Relaxed structures: HfGeO4

In HfGeO4, one Hf atom in 4 was replaced by Ba or Pt. All runs used one cell of 24 atoms, in which the atoms and the lattice relaxed.

Ba substituting for Hf in HfGeO4 (I41/a), 1 in 4, spin-polarized, relaxed in r2SCAN:
24
Lattice="2.4802 2.423 -5.5754 -2.4802 -2.423 -5.5754 -5.0218 4.9078 0" pbc="T T T"
Ge -2.572 2.498 -11.104
O -1.356 1.491 -10.342
O -3.96 3.266 -10.249
Ge -2.496 0.015 -8.349
Ba -0.015 2.438 -8.314
O -3.35 3.564 -7.609
O -1.893 1.219 -7.221
O -4.281 1.4 -6.477
O -5.732 3.539 -6.477
O 1.058 1.158 -6.327
O -1.088 3.719 -6.327
Hf -2.523 -2.364 -5.579
Hf -2.468 2.395 -5.579
Ge -4.961 4.864 -5.529
O -1.155 0.963 -4.767
O -3.573 4.096 -4.674
O -3.836 1.753 -4
O -6.176 3.186 -4
O 1.394 1.667 -3.557
O -1.425 3.21 -3.557
Ge -5.006 2.469 -2.877
Hf -2.526 4.892 -2.789
O -4.182 3.797 -2.033
O -0.617 1.235 -1.646

Ba substituting for Hf in HfGeO4 (I41/a), 1 in 4, spin-polarized, relaxed in PBEsol:
24
Lattice="2.4801 2.4127 -5.4483 -2.4801 -2.4127 -5.4483 -5.0661 4.9324 0" pbc="T T T"
Ge -2.58 2.532 -10.826
O -1.406 1.433 -10.076
O -3.979 3.299 -9.987
Hf -5.04 2.493 -8.17
Ba -0.026 2.439 -8.117
O -3.383 3.558 -7.374
O -1.904 1.22 -7.081
O -4.278 1.418 -6.346
O -5.802 3.568 -6.346
O 1.067 1.112 -6.229
O -1.12 3.767 -6.229
Hf -2.514 2.448 -5.462
Ge -5.019 4.866 -5.378
O -1.127 1.033 -4.628
O -3.62 4.099 -4.539
O -3.884 1.722 -3.894
O -6.195 3.264 -3.894
O 1.433 1.653 -3.518
O -1.486 3.226 -3.518
Ge -0.026 2.439 -2.81
Ge -5.04 2.493 -2.766
O -4.216 3.84 -1.926
O -0.629 1.246 -1.632
Hf -0.019 0.018 -0.014

Pt substituting for Hf in HfGeO4 (I41/a), 1 in 4, relaxed in r2SCAN:
24
Lattice="2.3654 2.4193 -5.3474 -2.3654 -2.4193 -5.3474 -4.831 4.9388 0" pbc="T T T"
O -1.136 1.614 -9.876
O -3.709 3.407 -9.758
Hf -4.806 2.494 -8.02
Ge -2.39 0.025 -7.936
Ge -2.441 4.914 -7.943
O -1.468 1.424 -7.201
O -3.282 3.609 -7.111
O -3.887 1.362 -6.232
O -5.725 3.627 -6.232
O 0.9 1.125 -6.113
O -0.95 3.764 -6.113
Hf 2.278 2.343 -5.365
Hf -2.328 2.545 -5.365
Ge -4.801 0.173 -5.317
Ge -4.811 4.816 -5.317
O -1.279 0.855 -4.528
O -3.537 4.001 -4.41
O -3.55 1.628 -3.555
O -6.062 3.361 -3.555
O 1.252 1.592 -3.499
O -1.302 3.297 -3.499
Pt -2.39 0.025 -3.12
O -0.948 1.045 -1.854
O -3.964 3.799 -1.764

Pt substituting for Hf in HfGeO4 (I41/a), 1 in 4, relaxed in PBEsol:
24
Lattice="2.3619 2.4178 -5.3193 -2.3619 -2.4178 -5.3193 -4.8325 4.9444 0" pbc="T T T"
O -1.139 1.601 -9.817
O -3.717 3.429 -9.691
Ge -2.389 0.027 -7.881
Ge -2.443 4.917 -7.882
O -1.447 1.446 -7.159
O -3.296 3.601 -7.058
O -3.861 1.358 -6.222
O -5.75 3.641 -6.222
O 0.919 1.096 -6.102
O -0.973 3.794 -6.102
Ge -4.796 0.189 -5.278
Hf 2.267 2.34 -5.336
Hf -2.322 2.55 -5.336
Ge -4.815 4.81 -5.278
O -1.277 0.871 -4.498
O -3.532 3.988 -4.371
O -3.558 1.612 -3.553
O -6.052 3.387 -3.553
O 1.249 1.584 -3.492
O -1.304 3.306 -3.492
Pt -2.389 0.027 -3.104
Hf -2.443 4.917 -2.661
O -0.97 1.026 -1.84
O -3.953 3.816 -1.738
